Monoclinic TiWO5 from first principles

This crystal was modelled from SnWO5 (Pm; itself made from Ta2O5 by substitution) by replacing Sn by Ti.

How was it computed?
We optimised the atoms and lattice with plane-wave PBEsol in GPAW, keeping the symmetry. For comparison we relaxed it with the machine-learned potential PET-OMat-S.

Computing times, on virtual CPUs of a shared server
Method | k-points | One run
PBEsol (GPAW) | 9×9×5 | 3.2 min on 8 CPUs
r2SCAN (VASP) | 9×9×5 | not given
PET-OMat-S | n/a | under 1 s on 1 CPU
One run is the wall time to compute the 7-atom cell from scratch, at fixed geometry with those k-points, plus any analysis of its bands, orbitals and charges, which differs between methods.

A machine-learned potential finds that this structure, once disturbed, distorts and gains at least 12 meV per atom. The relaxed crystal lies within 0.1 Å of the higher symmetry Amm2. In a test of crystals so near a higher symmetry, about one in twenty had stopped over 1 meV per atom short of its minimum. The density of states is a broadened average over interpolated bands, and can be 20% or more from the value at the Fermi level itself.

Where are the atoms?
{"space_group": "Pm (No. 6)", "abc_angstrom": [3.791, 3.757, 6.618], "angles": [90, 106.56, 90], "sites": [["O", "1b", 0.6462, 0.5, 0.7892], ["O", "1b", 0.3471, 0.5, 0.193], ["O", "1a", 0.1931, 0, 0.8844], ["O", "1a", 0.827, 0, 0.1544], ["O", "1a", 0.4916, 0, 0.485], ["Ti", "1a", 0.6467, 0, 0.7921], ["W", "1a", 0.3484, 0, 0.2019]]}

What does the calculation predict?
Method | Formation energy (eV/atom) | Volume per atom (Å³) | Density of states at E_F (states/eV per atom)
PBEsol | −2.470 | 12.91 | 0.09
PET-OMat-S | n/a | 13.44 | n/a

It has no band gap in PBEsol, and the states at the Fermi level are mainly O p.

What is known of its stability?
At 0 K, PET-OMat-S finds it unstable, with imaginary vibration at the zone centre (down to 362i cm⁻¹).